SbB3O6 (C2)

SbB3O6 was modelled from BiB3O6 (C2) by replacing Bi by Sb.

Method
We optimised the atoms and lattice with plane-wave PBEsol in VASP, keeping the symmetry. We then ran G0W0@PBE (VASP) on the result. For comparison we relaxed it with the machine-learned potential SevenNet-l3i5 and LAK (VASP).

Computing times, on virtual CPUs of a shared Intel Xeon server
Method | k-points | One run
PBEsol (VASP) | 6×6×4 | not given
LAK (VASP) | 6×6×4 | not given
HSE06@PBE (GPAW) | 3×3×2 | 71 s on 2 CPUs
G0W0@PBE (VASP) | 3×3×2 | not given
SevenNet-l3i5 | n/a | under 1 s on 1 CPU
One run is the wall time to compute the 10-atom cell from scratch, at fixed geometry with those k-points, plus any analysis of its bands, orbitals and charges, which differs between methods.

The G0W0@PBE k-mesh misses a band edge, which was reached by a step of 0.27 eV along the PBEsol bands. Spin-orbit coupling is left out of the properties listed below, though the crystal holds Sb.

Structure
data_SbB3O6
_symmetry_space_group_name_H-M 'C2'
_symmetry_Int_Tables_number 5
_cell_length_a 7.089
_cell_length_b 5.067
_cell_length_c 6.426
_cell_angle_alpha 90
_cell_angle_beta 105.21
_cell_angle_gamma 90
loop_
_atom_site_label
_atom_site_fract_x
_atom_site_fract_y
_atom_site_fract_z
B1 0 0.7142 0.5
B2 0.2533 0.0566 0.699
O1 0.3499 0.0492 0.5448
O2 0.2009 0.7 0.1134
O3 0.4089 0.3914 0.3122
Sb1 0 0.9764 0

Sb has 4 O at 1.99 to 2.30 Å.

Properties
Band gap (eV): PBEsol gives 3.86, G0W0@PBE gives 5.90, LAK gives 4.50
Formation energy (eV/atom): PBEsol gives −2.232, SevenNet-l3i5 gives −2.150, LAK gives −2.347
Volume per atom (Å³): PBEsol gives 11.14, SevenNet-l3i5 gives 11.77, LAK gives 11.12
Mean static permittivity: PBEsol gives 8.9
Bulk modulus (GPa): PBEsol gives 51, SevenNet-l3i5 gives 49
Harmonic-mean electron mass (m_e): PBEsol gives 0.874, LAK gives 0.818
Harmonic-mean hole mass (m_e): LAK gives 2.47

In PBEsol the gap is indirect; the valence edge is mainly O p.

Stability
At 0 K, PBEsol finds no imaginary vibration at the zone centre.